Computed properties of NbW2Mo (C2/m)

NbW2Mo was built from TaW2Mo (P2/m; itself made from Mo by substitution) by replacing Ta by Nb, then rearranging the Mo and W atoms into a pattern of space group C2/m.

We optimised the atoms and lattice with plane-wave PBEsol in VASP, keeping the symmetry. We then ran SCAN (VASP) on the result. For comparison we relaxed it with the machine-learned potential PET-OMAD-S.

Computing times, on virtual CPUs of a shared server
Method | k-points | One run
PBEsol (VASP) | 8×8×7 | 3.4 min on 2 CPUs
SCAN (VASP) | 8×8×7 | 3.8 min on 4 CPUs
PET-OMAD-S | n/a | under 1 s on 1 CPU
One run is the wall time to compute the 8-atom cell from scratch, at fixed geometry with those k-points, plus any analysis of its bands, orbitals and charges, which differs between methods.

The density of states is a broadened average over interpolated bands, and can be 20% or more from the value at the Fermi level itself. The k-mesh alone can make changes of about 3% in the density of states, so its trend here is hardly resolved.

Method | Formation energy (eV/atom) | Volume per atom (Å³) | Bulk modulus (GPa) | Density of states within 0.4 eV of E_F (states/eV per atom)
PBEsol | −0.069 | 15.98 | n/a | 0.45
PET-OMAD-S | −0.041 | 15.99 | 251 | n/a
SCAN | n/a | n/a | n/a | 0.41

It has no band gap in PBEsol, and the states at the Fermi level are mainly W d and Mo d.

At 0 K, PET-OMAD-S finds no imaginary vibration in a supercell of 64 atoms.

The crystal is monoclinic, C2/m (No. 12), with a = 5.492 Å, b = 8.967 Å, c = 5.510 Å, β = 109.6°. Its sites are W 4g (0, 0.250, 0), 4i (0.249, 0, 0.248); Nb 4h (0, 0.249, 1/2); Mo 4i (0.749, 0, 0.248).